Magnetic moments of Rb4Cr5O12 (P1)

The starting structure is that of K4Zr5O12 (P-3m1), with Zr replaced by Cr, and K replaced by Rb.

VASP relaxed the atoms and the lattice in PBE+U, with PBE PAW potentials (O, Cr_pv, Rb_sv), a 520 eV cutoff, Gaussian smearing of 0.05 eV, U = 3.7 eV on Cr d and 5×5×2 k-points along the computed cell's own vectors. r2SCAN was run once at that geometry, with no U, from the same starting spins. Its potential for Cr has the 3p shell in the core. The spins are collinear and spin–orbit coupling is left out, so no moment has an orbital part. An atom's moment is the part within a sphere round it, so the atoms' moments needn't add up to the cell's. In a test, such moments on V to Ni lay typically 0.2 to 0.4 μB from measured ordered moments. In a test, a search of spin orders like the one below ended with antiparallel spins for three in four known antiferromagnets, and with parallel ones for seven in eight ferromagnets.

Computing times, on virtual CPUs of a shared Intel Xeon server
Method | k-points | Work | Runs | Total CPU time
PBE+U (VASP) | 5×5×2 | 1 cell of 21 atoms, relaxed | 39 | 41 h
r2SCAN (VASP) | 5×5×2 | 1 cell of 21 atoms, fixed geometry | 1 | 2.5 h
A total includes any relaxation, mostly from another method's geometry, and further runs for band edges, spin states, other properties or references, whose cells and meshes can differ.

The PBE+U formation energy is against the pure elements, each relaxed by the same method but with no U on Cr. It includes the fitted corrections of Wang et al. (2021) that the Materials Project uses: −0.687 eV for each O and −1.999 eV for each Cr. In a test on known compounds, such values lay typically 0.05 eV per atom from measured enthalpies, and over 0.18 in one case of ten. It doesn't show whether the crystal is stable against other compounds.

The crystal is triclinic (P1). Its 21-atom cell in fractional coordinates:
a, b, c = 5.686, 5.702, 11.404 Å; α, β, γ = 91.1°, 89.09°, 119.47°
O 0.7836 0.3709 0.7106
O 0.4383 0.5073 0.6073
O 0.4608 0.9669 0.529
O 0.5385 0.4802 0.3996
O 0.9885 0.4256 0.4613
O 0.3628 0.7802 0.2842
O 0.3529 0.2241 0.8788
O 0.8421 0.2233 0.9288
O 0.8385 0.7278 0.885
O 0.2279 0.3574 0.1161
O 0.7303 0.846 0.1127
O 0.2237 0.8458 0.0665
Cr 0.702 0.386 0.8552
Cr 0.386 0.7055 0.1414
Cr 0.6385 0.3535 0.5392
Cr 0.3473 0.6288 0.4687
Cr 0.0435 0.0453 0.9987
Rb 0.7214 0.3571 0.1881
Rb 0.3515 0.7192 0.8146
Rb 0.0236 0.9977 0.3323
Rb 0.9847 0.0175 0.6633

Spin moments in μB, in the same order of atoms:
PBE+U: −0.05 −0.09 −0.07 −0.10 −0.06 −0.04 −0.05 −0.02 −0.05 −0.05 −0.05 −0.01 1.19 1.12 2.88 2.21 2.96 0.00 0.00 0.00 0.00
r2SCAN: −0.03 −0.05 −0.05 −0.07 −0.02 −0.02 −0.03 0.01 −0.03 −0.04 −0.03 0.02 1.15 1.07 2.75 2.09 2.92 0.00 0.00 0.00 0.00

Net spin moment of the 21-atom cell: PBE+U gives 10.00 μB, r2SCAN gives 10.00 μB
Formation energy: PBE+U gives −1.989 eV/atom
Volume: PBE+U gives 15.32 Å³ per atom

In PBE+U the state given has parallel spins, and a gap at the computed k-points. Its spins started with sizes of 4 μB on Cr. The crystal was first relaxed from a start with parallel spins, and two other patterns of signs were then tried at that geometry. The first state was taken further. The nearest other had antiparallel spins that don't cancel, with a net moment of 3.77 μB for this cell, and lay 41 meV per atom of Cr above it. An order that wasn't tried may lie lower. While the symmetry was kept, the lowest of these states had partly filled d levels and no gap. So it was relaxed again with no symmetry, which lets the d orbitals fill otherwise. That lowered it by 186 meV per atom, and gave the structure and values here. The orders weren't compared again. Any distortions of under 0.02 Å were then averaged out. The crystal started in the space group P-3m1 and ended in P1. That change may belong to this one state at 0 K, and need not be seen in a sample.